Relaxed structures: NbOCl3

A uniaxial stress strained NbOCl3 along [100]. Positive strain is tensile. The atoms and the rest of the lattice relaxed, so that the only stress is the imposed one.

NbOCl3 (P-421m), +1.2% uniaxial strain along [100], relaxed in r2SCAN+D3(BJ) (VASP):
{"group": "P2_12_12", "cell": {"a": 10.8, "b": 10.992, "c": 3.879}, "sites": [["Cl", "4c", 0.1055, 0.6051, 0.2385], ["Cl", "4c", 0.109, 0.1692, 0.2466], ["Cl", "4c", 0.162, 0.8966, 0.7539], ["Nb", "4c", 0.129, 0.3748, 0.2956], ["O", "4c", 0.117, 0.3867, 0.7528]]}

NbOCl3 (P-421m), +1.2% uniaxial strain along [100], relaxed in rev-vdW-DF2 (VASP):
{"group": "P2_12_12", "cell": {"a": 10.801, "b": 10.986, "c": 3.875}, "sites": [["Cl", "4c", 0.1064, 0.6053, 0.2408], ["Cl", "4c", 0.1086, 0.1673, 0.2477], ["Cl", "4c", 0.1615, 0.8955, 0.7528], ["Nb", "4c", 0.1285, 0.3739, 0.2918], ["O", "4c", 0.1163, 0.3859, 0.7553]]}

NbOCl3 (P-421m), +2.4% uniaxial strain along [100], relaxed in r2SCAN+D3(BJ) (VASP):
{"group": "P2_12_12", "cell": {"a": 10.734, "b": 11.123, "c": 3.878}, "sites": [["Cl", "4c", 0.1049, 0.6049, 0.2385], ["Cl", "4c", 0.1124, 0.1742, 0.2468], ["Cl", "4c", 0.1586, 0.9007, 0.7541], ["Nb", "4c", 0.1312, 0.3774, 0.2952], ["O", "4c", 0.1191, 0.3892, 0.7526]]}

NbOCl3 (P-421m), +2.4% uniaxial strain along [100], relaxed in rev-vdW-DF2 (VASP):
{"group": "P2_12_12", "cell": {"a": 10.729, "b": 11.117, "c": 3.872}, "sites": [["Cl", "4c", 0.1056, 0.6055, 0.2407], ["Cl", "4c", 0.1126, 0.1729, 0.2478], ["Cl", "4c", 0.1575, 0.9002, 0.7531], ["Nb", "4c", 0.1313, 0.3771, 0.2905], ["O", "4c", 0.1191, 0.3892, 0.7549]]}

NbOCl3 (P-421m), +3.6% uniaxial strain along [100], relaxed in r2SCAN+D3(BJ) (VASP) (doubtful):
{"group": "P2_12_12", "cell": {"a": 10.681, "b": 11.253, "c": 3.877}, "sites": [["Cl", "4c", 0.1047, 0.6043, 0.2387], ["Cl", "4c", 0.1143, 0.1784, 0.247], ["Cl", "4c", 0.1563, 0.9036, 0.7542], ["Nb", "4c", 0.1325, 0.3794, 0.295], ["O", "4c", 0.1204, 0.3911, 0.7527]]}

NbOCl3 (P-421m), +3.6% uniaxial strain along [100], relaxed in rev-vdW-DF2 (VASP):
{"group": "P2_12_12", "cell": {"a": 10.67, "b": 11.247, "c": 3.871}, "sites": [["Cl", "4c", 0.1052, 0.605, 0.2407], ["Cl", "4c", 0.1152, 0.1774, 0.2478], ["Cl", "4c", 0.1547, 0.9037, 0.7534], ["Nb", "4c", 0.133, 0.3794, 0.2901], ["O", "4c", 0.1208, 0.3913, 0.7547]]}

NbOCl3 (P-421m), +3.6% uniaxial strain along [100], other dimensions held, relaxed in r2SCAN+D3(BJ) (VASP):
{"group": "P2_12_12", "cell": {"a": 10.862, "b": 11.253, "c": 3.88}, "sites": [["Cl", "4c", 0.1037, 0.6036, 0.2385], ["Cl", "4c", 0.1111, 0.1776, 0.2465], ["Cl", "4c", 0.1623, 0.9018, 0.7541], ["Nb", "4c", 0.1299, 0.3786, 0.2953], ["O", "4c", 0.118, 0.3902, 0.7523]]}

NbOCl3 (P-421m), +3.6% uniaxial strain along [100], other dimensions held, relaxed in rev-vdW-DF2 (VASP):
{"group": "P2_12_12", "cell": {"a": 10.856, "b": 11.247, "c": 3.877}, "sites": [["Cl", "4c", 0.1046, 0.6038, 0.2406], ["Cl", "4c", 0.1104, 0.1758, 0.2476], ["Cl", "4c", 0.1616, 0.9007, 0.7531], ["Nb", "4c", 0.1295, 0.3777, 0.2912], ["O", "4c", 0.1175, 0.3894, 0.7546]]}
